Relaxed structures: CaPd2

The amount of Hf in CaPd2 was varied, by putting it in place of one Ca atom in cells of 24 and 12 atoms. In each cell the atoms and the lattice relaxed.

Hf substituting for Ca in CaPd2 (Fd-3m), 12.5% Hf, relaxed in PBEsol (Quantum ESPRESSO):
{"group": "P-43m", "cell": {"a": 7.578}, "sites": [["Ca", "3d", 0, 0, 0.5], ["Ca", "4e", 0.2479, 0.2479, 0.2479], ["Hf", "1b", 0.5, 0.5, 0.5], ["Pd", "4e", 0.1258, 0.1258, 0.8742], ["Pd", "12i", 0.133, 0.379, 0.621]]}

Hf substituting for Ca in CaPd2 (Fd-3m), 25% Hf, relaxed in PBEsol (Quantum ESPRESSO):
12
Lattice="0.0006 -3.7943 -3.7943 0.0007 -3.7944 3.7945 -7.4508 0.0013 -0.0001" pbc="T T T"
Hf -3.739 -3.789 -3.786
Pd -1.015 -4.619 -2.759
Ca -5.647 -5.683 -1.886
Ca -1.831 -1.895 -1.886
Pd -4.592 -2.966 -1.128
Pd -2.886 -4.927 -0.808
Pd -6.463 -1.014 -0.819
Ca -0.013 -3.789 0.015
Pd -6.453 -6.565 0.836
Pd -2.887 -2.644 0.833
Pd -4.59 -4.606 1.155
Pd -1.025 -2.964 2.792
